Relaxed structures: K2PtF6

In K2PtF6, every K atom was replaced by Na, Rb, Ag or Cs. Each began in the structure of K2PtF6, and the atoms and the lattice relaxed within its symmetry.

K2PtF6 (P-3m1), relaxed in PBEsol (VASP):
{"group": "P-3m1", "cell": {"a": 5.782, "c": 4.602}, "sites": [["F", "6i", 0.1648, 0.3295, 0.2262], ["K", "2d", "1/3", "2/3", 0.719], ["Pt", "1a", 0, 0, 0]]}

K2PtF6 (P-3m1), relaxed in LDA (GPAW):
{"group": "P-3m1", "cell": {"a": 5.598, "c": 4.379}, "sites": [["F", "6i", 0.1674, 0.3348, 0.2313], ["K", "2d", "1/3", "2/3", 0.7176], ["Pt", "1a", 0, 0, 0]]}

K2PtF6 (P-3m1), relaxed in SCAN (VASP):
{"group": "P-3m1", "cell": {"a": 5.735, "c": 4.532}, "sites": [["F", "6i", 0.1654, 0.3309, 0.2301], ["K", "2d", "1/3", "2/3", 0.7157], ["Pt", "1a", 0, 0, 0]]}

K2PtF6 (P-3m1), relaxed in rev-vdW-DF2 (CP2K):
{"group": "P-3m1", "cell": {"a": 5.816, "c": 4.601}, "sites": [["F", "6i", 0.1652, 0.3304, 0.2291], ["K", "2d", "1/3", "2/3", 0.7202], ["Pt", "1a", 0, 0, 0]]}

Na2PtF6 (P-3m1), unstable to distortion according to a learned potential, relaxed in SCAN (VASP):
{"group": "P-3m1", "cell": {"a": 5.566, "c": 4.019}, "sites": [["F", "6i", 0.1754, 0.3508, 0.2384], ["Na", "2d", "1/3", "2/3", 0.7246], ["Pt", "1a", 0, 0, 0]]}

Na2PtF6 (P-3m1), unstable to distortion according to a learned potential, relaxed in rev-vdW-DF2 (CP2K):
{"group": "P-3m1", "cell": {"a": 5.656, "c": 4.165}, "sites": [["F", "6i", 0.1742, 0.3484, 0.2345], ["Na", "2d", "1/3", "2/3", 0.739], ["Pt", "1a", 0, 0, 0]]}

Rb2PtF6 (P-3m1), relaxed in PBEsol (VASP):
{"group": "P-3m1", "cell": {"a": 5.94, "c": 4.788}, "sites": [["F", "6i", 0.1597, 0.3194, 0.2206], ["Pt", "1a", 0, 0, 0], ["Rb", "2d", "1/3", "2/3", 0.7142]]}

Rb2PtF6 (P-3m1), relaxed in SCAN (VASP):
{"group": "P-3m1", "cell": {"a": 5.915, "c": 4.726}, "sites": [["F", "6i", 0.1597, 0.3193, 0.2241], ["Pt", "1a", 0, 0, 0], ["Rb", "2d", "1/3", "2/3", 0.7105]]}

Rb2PtF6 (P-3m1), relaxed in rev-vdW-DF2 (CP2K):
{"group": "P-3m1", "cell": {"a": 5.992, "c": 4.777}, "sites": [["F", "6i", 0.1594, 0.3188, 0.2253], ["Pt", "1a", 0, 0, 0], ["Rb", "2d", "1/3", "2/3", 0.7161]]}

Ag2PtF6 (P-3m1), unstable to distortion according to a learned potential, relaxed in PBEsol (VASP):
{"group": "P-3m1", "cell": {"a": 5.65, "c": 4.113}, "sites": [["Ag", "2d", "1/3", "2/3", 0.7171], ["F", "6i", 0.1737, 0.3475, 0.2362], ["Pt", "1a", 0, 0, 0]]}

Ag2PtF6 (P-3m1), unstable to distortion according to a learned potential, relaxed in LDA (GPAW):
{"group": "P-3m1", "cell": {"a": 5.539, "c": 3.969}, "sites": [["Ag", "2d", "1/3", "2/3", 0.7188], ["F", "6i", 0.1747, 0.3493, 0.2379], ["Pt", "1a", 0, 0, 0]]}

Ag2PtF6 (P-3m1), unstable to distortion according to a learned potential, relaxed in SCAN (VASP):
{"group": "P-3m1", "cell": {"a": 5.613, "c": 4.157}, "sites": [["Ag", "2d", "1/3", "2/3", 0.7138], ["F", "6i", 0.1729, 0.3459, 0.2379], ["Pt", "1a", 0, 0, 0]]}

Ag2PtF6 (P-3m1), unstable to distortion according to a learned potential, relaxed in rev-vdW-DF2 (CP2K):
{"group": "P-3m1", "cell": {"a": 5.709, "c": 4.23}, "sites": [["Ag", "2d", "1/3", "2/3", 0.7196], ["F", "6i", 0.1727, 0.3453, 0.2343], ["Pt", "1a", 0, 0, 0]]}

Cs2PtF6 (P-3m1), relaxed in PBEsol (VASP):
{"group": "P-3m1", "cell": {"a": 6.18, "c": 5.006}, "sites": [["Cs", "2d", "1/3", "2/3", 0.7078], ["F", "6i", 0.153, 0.306, 0.2134], ["Pt", "1a", 0, 0, 0]]}

Cs2PtF6 (P-3m1), relaxed in SCAN (VASP):
{"group": "P-3m1", "cell": {"a": 6.196, "c": 4.951}, "sites": [["Cs", "2d", "1/3", "2/3", 0.7045], ["F", "6i", 0.1519, 0.3037, 0.2166], ["Pt", "1a", 0, 0, 0]]}

Cs2PtF6 (P-3m1), relaxed in rev-vdW-DF2 (CP2K):
{"group": "P-3m1", "cell": {"a": 6.271, "c": 5.014}, "sites": [["Cs", "2d", "1/3", "2/3", 0.7094], ["F", "6i", 0.1522, 0.3044, 0.2159], ["Pt", "1a", 0, 0, 0]]}

Ag2PtF6 (P-3m1), held on the lattice of K2PtF6, relaxed in PBEsol (VASP):
{"group": "P-3m1", "cell": {"a": 5.782, "c": 4.602}, "sites": [["Ag", "2d", "1/3", "2/3", 0.8078], ["F", "6i", 0.1667, 0.3333, 0.2209], ["Pt", "1a", 0, 0, 0]]}

Ag2PtF6 (P-3m1), held on the lattice of K2PtF6, relaxed in SCAN (VASP):
{"group": "P-3m1", "cell": {"a": 5.735, "c": 4.531}, "sites": [["Ag", "2d", "1/3", "2/3", 0.6574], ["F", "6i", 0.1663, 0.3325, 0.2322], ["Pt", "1a", 0, 0, 0]]}

Ag2PtF6 (P-3m1), held on the lattice of K2PtF6, relaxed in rev-vdW-DF2 (CP2K):
{"group": "P-3m1", "cell": {"a": 5.816, "c": 4.596}, "sites": [["Ag", "2d", "1/3", "2/3", 0.7529], ["F", "6i", 0.1679, 0.3358, 0.2224], ["Pt", "1a", 0, 0, 0]]}
